Crystal record: Ag4PdAuSn2 (Pm)

This crystal was modelled from Ag4PdNiSn2 (Pm; itself made from Ag3Sn by substitution) by replacing Ni by Au.

We optimised the atoms and lattice with plane-wave PBEsol in VASP, keeping the symmetry. For comparison we relaxed it with the machine-learned potential SevenNet-l3i5.

Computing times, on virtual CPUs of a shared server
Method | k-points | One run
PBEsol (VASP) | 8×9×7 | 3.4 min on 4 CPUs
TPSS (VASP) | 8×9×7 | 2.7 min on 12 CPUs
SevenNet-l3i5 | n/a | under 1 s on 1 CPU
One run is the wall time to compute the 8-atom cell from scratch, at fixed geometry with those k-points, plus any analysis of its bands, orbitals and charges, which differs between methods.

The density of states is a broadened average over interpolated bands, and can be 20% or more from the value at the Fermi level itself.

Monoclinic, Pm (No. 6), with a = 5.046 Å, b = 4.723 Å, c = 5.936 Å, β = 90.0°
Au 1b (0.833, 1/2, 0.751)
Pd 1b (0.825, 1/2, 0.247)
Ag 1b (0.321, 1/2, 0.998), 1a (0.675, 0, 0.504), 1a (0.172, 0, 0.749), 1a (0.166, 0, 0.251)
Sn 1a (0.680, 0, 0.011), 1b (0.328, 1/2, 0.488)

Formation energy (eV/atom): PBEsol gives −0.148, SevenNet-l3i5 gives −0.124
Volume per atom (Å³): PBEsol gives 17.68, SevenNet-l3i5 gives 18.86
Bulk modulus (GPa): SevenNet-l3i5 gives 93
Density of states at E_F (states/eV per atom): PBEsol gives 0.31

It has no band gap in PBEsol.

At 0 K, SevenNet-l3i5 finds no imaginary vibration in a supercell of 64 atoms.